Computed properties of NbRu4Al3 (I4/mmm)

This crystal was modelled from MoRu4Al3 (P4/mmm) by replacing Mo by Nb, then rearranging the Al and Nb atoms into a pattern of space group I4/mmm.

r2SCAN: meta-GGA DFT (our DFT code), gave the structure
HSE06: hybrid DFT (our DFT code), at the r2SCAN geometry
PBEsol: plane-wave DFT (our DFT code), relaxed for itself

Computing times, on virtual CPUs of a shared AMD EPYC server
Method | k-points | One run
r2SCAN (our DFT code) | 6×6×6 | 87 s on 1 CPU
r2SCAN (VASP) | 6×6×6 | not given
PBEsol (our DFT code) | 6×6×6 | 47 s on 1 CPU
r2SCAN-L (VASP) | 6×6×6 | not given
r2SCAN (our DFT code, second run) | 6×6×6 | 48 s on 1 CPU
HSE06 (our DFT code) | 6×6×6 | 92 s on 12 CPUs
One run is the wall time to compute the 16-atom cell from scratch, at fixed geometry with those k-points, plus any analysis of its bands, orbitals and charges, which differs between methods.

HSE06 tends to make a metal's bands too wide and its moments too large, so a GGA is often nearer to measurement. The density of states is a broadened average over interpolated bands, and can be 20% or more from the value at the Fermi level itself.

The crystal is tetragonal (I4/mmm). Its primitive cell in extended XYZ format, in Å:
16
Lattice="-4.2755 4.2755 0 -4.2755 -4.2755 0 4.2755 0 6.0923" pbc="T T T"
Al 0 0 3.057
Al -4.275 0 3.057
Al -2.138 2.138 6.052
Al -2.138 -2.138 3.087
Al -4.275 0 6.082
Al 0 0 6.082
Nb -2.138 -2.138 6.084
Nb -2.138 2.138 3.055
Ru -4.247 -2.138 1.523
Ru -4.304 2.138 1.523
Ru 0 2.138 4.569
Ru 0 -2.138 4.569
Ru -6.413 0.028 1.523
Ru -2.138 -0.028 1.523
Ru 2.138 0 4.569
Ru -2.138 0 4.569

Property | Method and value
Formation energy (eV/atom) | r2SCAN gives −0.730, PBEsol gives −0.635
Volume per atom (Å³) | r2SCAN gives 13.92, PBEsol gives 13.78
Bulk modulus (GPa) | PBEsol gives 232
Density of states within 0.4 eV of E_F (states/eV per atom) | r2SCAN gives 0.50, HSE06 gives 0.31, PBEsol gives 0.54
Shear modulus (GPa) | PBEsol gives 113
Debye temperature from elasticity (K) | PBEsol gives 499

It has no band gap in r2SCAN, and the states at the Fermi level are mainly Ru d. It has none in HSE06 either.

At 0 K, PBEsol finds no imaginary vibration at the zone centre. In r2SCAN another ordering, of space group P4/mmm, lies 20 meV/atom lower.